Monoclinic InGa3AlP4As from first principles

InGa3AlP4As was derived from Ga4AlP4As (Cm; itself made from GaP by substitution) by replacing 25% of the Ga by In in an ordered pattern.

Method
We optimised the atoms and lattice with plane-wave r2SCAN in VASP, keeping the symmetry. We then ran the hybrid B3LYP (VASP) on the result. For comparison we relaxed it with PBEsol (VASP).

Computing times, on virtual CPUs of a shared Intel Xeon server
Method | k-points | One run
r2SCAN (VASP) | 7×7×7 | 2.5 min on 8 CPUs
PBEsol (VASP) | 7×7×7 | 2.2 min on 4 CPUs
B3LYP (VASP) | 4×4×4 | 16 min on 16 CPUs
One run is the wall time to compute the 10-atom cell from scratch, at fixed geometry with those k-points, plus any analysis of its bands, orbitals and charges, which differs between methods.

The formation energy's elemental references include orthorhombic P.

Structure
The crystal is monoclinic, Cm (No. 8), with a = 13.073 Å, b = 3.946 Å, c = 9.664 Å, β = 119.3°. Its sites are Al 2a (0.7982, 0, 0.201); P 2a (0.7992, 0, 0.447), 2a (0.5987, 0, 0.656), 2a (0.3873, 0, 0.827), 2a (0.2110, 0, 0.052); In 2a (0.9993, 0, 0.994); Ga 2a (0.6079, 0, 0.417), 2a (0.3974, 0, 0.590), 2a (0.1972, 0, 0.798); As 2a (0.0036, 0, 0.267). Al has 1 As at 2.44 and 3 P at 2.37 to 2.38 Å; In has 1 As at 2.61 and 3 P at 2.52 to 2.54 Å.

Properties
Band gap (eV): r2SCAN gives 1.77, B3LYP gives 2.59, PBEsol gives 1.37
Formation energy (eV/atom): r2SCAN gives −0.509, PBEsol gives −0.368
Volume per atom (Å³): r2SCAN gives 21.74, PBEsol gives 21.60
Harmonic-mean hole mass (m_e): r2SCAN gives 0.25, PBEsol gives 0.21

In r2SCAN the valence edge is mainly P p and As p.

Stability
At 0 K, the machine-learned potential PET-OMat-S+D3(BJ) finds no imaginary vibration in a supercell of 40 atoms. Its r2SCAN energy of mixing from Ga4AlP4As and In4AlP4As in the Cm structure is +9 meV/atom.